Fe7Co3Pd3Ni (P4mm)

The starting structure is that of CoFe (Pm-3m), with 1/7 of the Co replaced by Ni and 3/7 of the Co replaced by Pd in one ordered arrangement.

Structure relaxed by PBE in the program VASP. Relaxed separately: the machine-learned potential MACE-MPA-0.

Computing times, on virtual CPUs of a shared server
Method | k-points | One run
PBE (VASP) | 13×13×2 | 5.9 min on 16 CPUs
MACE-MPA-0 | n/a | under 1 s on 1 CPU
One run is the wall time to compute the 14-atom cell from scratch, at fixed geometry with those k-points, plus any analysis of its bands, orbitals and charges, which differs between methods.

The density of states is a broadened average over interpolated bands, and can be 20% or more from the value at the Fermi level itself. The spins were started parallel, and another order may lie lower. A review of the runs doubts the density of states, as the average over energy may be far from the value at the Fermi level itself, and can even change the other way.

Property | Method and value
Formation energy (eV/atom) | PBE gives −0.027, MACE-MPA-0 gives −0.011
Spin moment per atom (μB) | PBE gives 1.89
Volume per atom (Å³) | PBE gives 12.50, MACE-MPA-0 gives 12.72
Bulk modulus (GPa) | MACE-MPA-0 gives 171
Density of states within 0.4 eV of E_F (states/eV per atom) | PBE gives 0.89

It has no band gap in PBE. The force field EAM has no result, as it relaxes the parent to another structure.

At 0 K, MACE-MPA-0 finds a vibration that is very soft or unstable.

The crystal is tetragonal (P4mm). Its primitive cell in extended XYZ format, in Å:
14
Lattice="-2.7282 0 0 0 -2.7282 0 0 0 23.5112" pbc="T T T"
Fe 0 0 0.559
Fe 0 0 3.588
Fe 0 0 6.805
Fe 0 0 9.821
Fe 0 0 12.847
Fe 0 0 16.593
Fe 0 0 20.324
Co -1.364 -1.364 2.09
Co -1.364 -1.364 8.34
Co -1.364 -1.364 11.29
Ni -1.364 -1.364 5.189
Pd -1.364 -1.364 14.714
Pd -1.364 -1.364 18.459
Pd -1.364 -1.364 22.204